Relaxed structures: NbO2

A uniaxial stress strained a sheet of NbO2 along a shortest lattice vector. Positive strain is tensile. The atoms and the rest of the lattice relaxed, so that the only stress is the imposed one.

A sheet of NbO2, -1.6% uniaxial strain along a shortest lattice vector, relaxed in PBEsol (doubtful: the cells may differ in a second way, such as a distortion that only some of them made, so their differences needn't come from the stated change):
3
Lattice="2.8991 0 0 -1.4496 2.5813 0 0 0 15.3524" pbc="T T F"
O 0 1.695 6.504
Nb 0 0.051 7.676
O 0 1.695 8.849

A sheet of NbO2, -0.8% uniaxial strain along a shortest lattice vector, relaxed in PBEsol (doubtful: the cells may differ in a second way, such as a distortion that only some of them made, so their differences needn't come from the stated change):
3
Lattice="2.9227 0 0 -1.4613 2.574 0 0 0 15.3524" pbc="T T F"
O 0 1.691 6.506
Nb 0 0.05 7.676
O 0 1.691 8.847

A sheet of NbO2, +0.8% uniaxial strain along a shortest lattice vector, relaxed in PBEsol (doubtful: the cells may differ in a second way, such as a distortion that only some of them made, so their differences needn't come from the stated change):
3
Lattice="2.9698 0 0 -1.4849 2.5369 0 0 0 15.3524" pbc="T T F"
O 0 1.704 6.507
Nb 1.485 2.511 7.676
O 0 1.704 8.845

A sheet of NbO2, +1.6% uniaxial strain along a shortest lattice vector, relaxed in PBEsol (doubtful: the cells may differ in a second way, such as a distortion that only some of them made, so their differences needn't come from the stated change):
3
Lattice="2.9934 0 0 -1.4967 2.5281 0 0 0 15.3524" pbc="T T F"
O 0 1.7 6.508
Nb 1.497 2.498 7.676
O 0 1.7 8.844

A sheet of NbO2, +1.6% uniaxial strain along a shortest lattice vector, other dimensions held, relaxed in PBEsol (doubtful: the cells may differ in a second way, such as a distortion that only some of them made, so their differences needn't come from the stated change):
3
Lattice="2.9934 0 0 -1.4967 2.5515 0 0 0 15.3524" pbc="T T F"
O 0 1.714 6.512
Nb 1.497 2.525 7.676
O 0 1.714 8.84
